Crystal record: Ba2CaSnSeS3 (Pm)

Ba2CaSnSeS3 was derived from Ba2CaSnSe4 (P2/m) by replacing 75% of the Se by S in an ordered pattern.

How was it computed?
r2SCAN: meta-GGA DFT (our DFT code), gave the structure
HSE06: hybrid DFT (our DFT code), at the r2SCAN geometry
PBEsol: plane-wave DFT (our DFT code), relaxed for itself

Computing times, on virtual CPUs of a shared Intel Xeon server
Method | k-points | One run
r2SCAN (our DFT code) | 4×6×4 | 5.1 min on 1 CPU
PBEsol (our DFT code) | 4×6×4 | 3.4 min on 1 CPU
TPSS (VASP) | 4×6×4 | not given
HSE06 (our DFT code) | 2×3×2 | 2.7 min on 1 CPU
One run is the wall time to compute the 8-atom cell from scratch, at fixed geometry with those k-points, plus any analysis of its bands, orbitals and charges, which differs between methods.

A machine-learned potential finds that this structure, once disturbed, distorts and gains at least 7 meV per atom. The formation energy's elemental references include the S8 molecule.

Where are the atoms?
The crystal is monoclinic (Pm). Its primitive cell in POSCAR format:
Ba2CaSnSeS3
1.0
7.514 0 -0.0077
0 4.3485 0
-2.5259 0 7.1662
Ca S Se Sn Ba
1 3 1 1 2
Direct
0.4918 0.5 0.9939
0.2734 0 0.7701
0.2682 0.5 0.2464
0.7264 0.5 0.743
0.7239 0 0.2435
0.5021 0 0.4977
0.9993 0 0.9971
0.0149 0.5 0.5084

What does the calculation predict?
Property | Method and value
Band gap (eV) | r2SCAN gives 1.79, HSE06 gives 2.24, PBEsol gives 1.29
Formation energy (eV/atom) | r2SCAN gives −1.872, PBEsol gives −1.678
Volume per atom (Å³) | r2SCAN gives 29.26, PBEsol gives 28.11
Harmonic-mean electron mass (m_e) | r2SCAN gives 0.468
Long-wavelength refractive index | r2SCAN gives 2.46, PBEsol gives 2.63

In r2SCAN the gap is indirect; the valence edge is mainly S p and Sn s; the conduction edge is mainly Ba d and Ca d.

What is known of its stability?
At 0 K, r2SCAN finds it unstable, with imaginary vibration at the zone centre (down to 46i cm⁻¹).